Relaxed structures: Si2GeC

Films of Si2GeC with (010) faces were cut to different thicknesses. Each has the bulk's composition, and bare surfaces. Indices refer to the conventional cell of the ordered crystal (Cm). The in-plane lattice was held at the bulk's, and all atoms relaxed.

The (010) surface of Si2GeC (Cm), 3.4 Å film, relaxed in PBEsol (GPAW):
16
Lattice="11.425 -0.0177 0 -0.3984 6.1077 0 0 0 14.7215" pbc="T T F"
Ge 10.365 5.136 5.596
Ge 2.574 0.911 5.72
Si 0.326 0.892 6.63
Si 0.314 3.786 7.038
Si 3.096 5.28 7.075
Si 8.618 5.357 7.224
C 8.001 0.763 7.308
C 10.812 2.235 7.346
C 2.09 3.825 7.413
C 4.9 5.298 7.375
Si 3.105 2.312 7.498
Si 9.008 2.217 7.647
Si 6.225 0.724 7.683
Si 5.839 3.937 8.092
Ge 8.088 3.956 9.002
Ge 4.852 2.091 9.125
